Computed properties of In3BP3As (Amm2)

This crystal was modelled from In3GaP3As (Amm2; itself made from In4P3As by substitution) by replacing Ga by B.

Structure relaxed by r2SCAN in our DFT code. Also run on that structure: the hybrid HSE06 (our DFT code). Relaxed separately: PBEsol (our DFT code).

Computing times, on virtual CPUs of a shared AMD EPYC server
Method | k-points | One run
r2SCAN (our DFT code) | 6×4×4 | 39 s on 1 CPU
PBEsol (our DFT code) | 6×4×4 | 23 s on 1 CPU
revTPSS (VASP) | 6×4×4 | not given
OFR2 (VASP) | 6×4×4 | not given
HSE06 (our DFT code) | 3×2×2 | 32 s on 1 CPU
r2SCANh (VASP) | 3×2×2 | not given
One run is the wall time to compute the 8-atom cell from scratch, at fixed geometry with those k-points, plus any analysis of its bands, orbitals and charges, which differs between methods.

The formation energy's elemental references include orthorhombic P. For the thermal conductivity, force constants were fitted to randomly displaced supercells, with k-meshes of their own, for the phonons' Boltzmann equation with three-phonon, four-phonon and isotope scattering. The crystal is perfect, ordered and at its 0 K volume, and conduction and scattering by electrons are left out. With r2SCAN or PBEsol, half of about 90 measured crystals came within a fifth and nine in ten within a factor of 2, not counting the softest and most anharmonic, for which no value is given. A random alloy can conduct several times less than an ordered one, and tens of times less if its masses differ widely. A learned potential lacks long-range dipole forces, and is typically 10 to 25% from DFT.

Orthorhombic, Amm2 (No. 38), with a = 3.995 Å, b = 7.931 Å, c = 11.378 Å
P 4d (0, 0.287, 0.1083), 2b (1/2, 0, 0.8772)
B 2a (0, 0, 0.5102)
As 2b (1/2, 0, 0.4010)
In 2a (0, 0, 0.0030), 4e (1/2, 0.253, 0.2461)

Property | r2SCAN | HSE06 | PBEsol
Band gap (eV) | 0.33 | 0.74 | 0.11
Formation energy (eV/atom) | −0.130 | n/a | −0.004
Volume per atom (Å³) | 22.53 | n/a | 22.14
Mean lattice thermal conductivity at 300 K (W/(m K)) | 8.6 | n/a | 9.7
Bulk modulus (GPa) | n/a | n/a | 73

In r2SCAN the gap is direct; the valence edge is mainly P p.

At 0 K, r2SCAN finds no imaginary vibration at the zone centre.